Relaxed structures: Hg4ZnSe2Te3

In Hg4ZnSe2Te3, every Zn atom was replaced by Be, Mg or Cd. Each began in the structure of Hg4ZnSe2Te3, and the atoms and the lattice relaxed within its symmetry.

Hg4ZnSe2Te3 (Imm2), relaxed in SOGGA (VASP):
{"group": "Imm2", "cell": {"a": 4.411, "b": 4.434, "c": 31.121}, "sites": [["Hg", "2a", 0, 0, 0.39], ["Hg", "2a", 0, 0, 0.6079], ["Hg", "2a", 0, 0, 0.7945], ["Hg", "2a", 0, 0, 0.9988], ["Se", "2b", 0, 0.5, 0.3424], ["Se", "2b", 0, 0.5, 0.7469], ["Te", "2b", 0, 0.5, 0.1627], ["Te", "2b", 0, 0.5, 0.5537], ["Te", "2b", 0, 0.5, 0.9447], ["Zn", "2a", 0, 0, 0.2083]]}

Hg4ZnSe2Te3 (Imm2), relaxed in LDA (CP2K):
{"group": "Imm2", "cell": {"a": 4.395, "b": 4.417, "c": 31.052}, "sites": [["Hg", "2a", 0, 0, 0.3894], ["Hg", "2a", 0, 0, 0.6082], ["Hg", "2a", 0, 0, 0.7945], ["Hg", "2a", 0, 0, 0.9987], ["Se", "2b", 0, 0.5, 0.3421], ["Se", "2b", 0, 0.5, 0.7472], ["Te", "2b", 0, 0.5, 0.1632], ["Te", "2b", 0, 0.5, 0.5537], ["Te", "2b", 0, 0.5, 0.9443], ["Zn", "2a", 0, 0, 0.2087]]}

Hg4BeSe2Te3 (Imm2), relaxed in PBEsol (our DFT code):
{"group": "Imm2", "cell": {"a": 4.311, "b": 4.351, "c": 31.334}, "sites": [["Be", "2b", 0, 0.5, 0.208], ["Hg", "2b", 0, 0.5, 0.0004], ["Hg", "2b", 0, 0.5, 0.3885], ["Hg", "2b", 0, 0.5, 0.6124], ["Hg", "2b", 0, 0.5, 0.7899], ["Se", "2a", 0, 0, 0.3396], ["Se", "2a", 0, 0, 0.7405], ["Te", "2a", 0, 0, 0.169], ["Te", "2a", 0, 0, 0.5569], ["Te", "2a", 0, 0, 0.9449]]}

Hg4MgSe2Te3 (Imm2), relaxed in PBEsol (our DFT code):
{"group": "Imm2", "cell": {"a": 4.508, "b": 4.51, "c": 31.203}, "sites": [["Hg", "2a", 0, 0, 0.0023], ["Hg", "2a", 0, 0, 0.2019], ["Hg", "2a", 0, 0, 0.3953], ["Hg", "2a", 0, 0, 0.6089], ["Mg", "2a", 0, 0, 0.79], ["Se", "2b", 0, 0.5, 0.1559], ["Se", "2b", 0, 0.5, 0.7487], ["Te", "2b", 0, 0.5, 0.3421], ["Te", "2b", 0, 0.5, 0.5559], ["Te", "2b", 0, 0.5, 0.949]]}

Hg4CdSe2Te3 (Imm2), relaxed in PBEsol (our DFT code):
{"group": "Imm2", "cell": {"a": 4.512, "b": 4.513, "c": 31.474}, "sites": [["Cd", "2a", 0, 0, 0.2087], ["Hg", "2a", 0, 0, 0.3916], ["Hg", "2a", 0, 0, 0.6033], ["Hg", "2a", 0, 0, 0.7996], ["Hg", "2a", 0, 0, 0.9972], ["Se", "2b", 0, 0.5, 0.3453], ["Se", "2b", 0, 0.5, 0.7536], ["Te", "2b", 0, 0.5, 0.1561], ["Te", "2b", 0, 0.5, 0.5502], ["Te", "2b", 0, 0.5, 0.9443]]}

Hg4CdSe2Te3 (Imm2), relaxed in SOGGA (VASP):
{"group": "Imm2", "cell": {"a": 4.499, "b": 4.499, "c": 31.363}, "sites": [["Cd", "2b", 0, 0.5, 0.2086], ["Hg", "2b", 0, 0.5, 0.3918], ["Hg", "2b", 0, 0.5, 0.6031], ["Hg", "2b", 0, 0.5, 0.7997], ["Hg", "2b", 0, 0.5, 0.9973], ["Se", "2a", 0, 0, 0.3454], ["Se", "2a", 0, 0, 0.7536], ["Te", "2a", 0, 0, 0.156], ["Te", "2a", 0, 0, 0.5502], ["Te", "2a", 0, 0, 0.9444]]}

Hg4CdSe2Te3 (Imm2), relaxed in LDA (CP2K):
{"group": "Imm2", "cell": {"a": 4.483, "b": 4.484, "c": 31.261}, "sites": [["Cd", "2a", 0, 0, 0.2091], ["Hg", "2a", 0, 0, 0.391], ["Hg", "2a", 0, 0, 0.6034], ["Hg", "2a", 0, 0, 0.7996], ["Hg", "2a", 0, 0, 0.997], ["Se", "2b", 0, 0.5, 0.3451], ["Se", "2b", 0, 0.5, 0.754], ["Te", "2b", 0, 0.5, 0.1564], ["Te", "2b", 0, 0.5, 0.5502], ["Te", "2b", 0, 0.5, 0.944]]}

Hg4CdSe2Te3 (Imm2), held on the lattice of Hg4ZnSe2Te3, relaxed in r2SCAN (our DFT code):
{"group": "Imm2", "cell": {"a": 4.459, "b": 4.482, "c": 31.562}, "sites": [["Cd", "2b", 0, 0.5, 0.2089], ["Hg", "2b", 0, 0.5, 0.3913], ["Hg", "2b", 0, 0.5, 0.6032], ["Hg", "2b", 0, 0.5, 0.7995], ["Hg", "2b", 0, 0.5, 0.9971], ["Se", "2a", 0, 0, 0.3453], ["Se", "2a", 0, 0, 0.7538], ["Te", "2a", 0, 0, 0.1564], ["Te", "2a", 0, 0, 0.5503], ["Te", "2a", 0, 0, 0.9443]]}

Hg4CdSe2Te3 (Imm2), held on the lattice of Hg4ZnSe2Te3, relaxed in PBEsol (our DFT code):
{"group": "Imm2", "cell": {"a": 4.422, "b": 4.446, "c": 31.269}, "sites": [["Cd", "2b", 0, 0.5, 0.2087], ["Hg", "2b", 0, 0.5, 0.3914], ["Hg", "2b", 0, 0.5, 0.6032], ["Hg", "2b", 0, 0.5, 0.7994], ["Hg", "2b", 0, 0.5, 0.9971], ["Se", "2a", 0, 0, 0.3454], ["Se", "2a", 0, 0, 0.7537], ["Te", "2a", 0, 0, 0.1563], ["Te", "2a", 0, 0, 0.5504], ["Te", "2a", 0, 0, 0.9444]]}
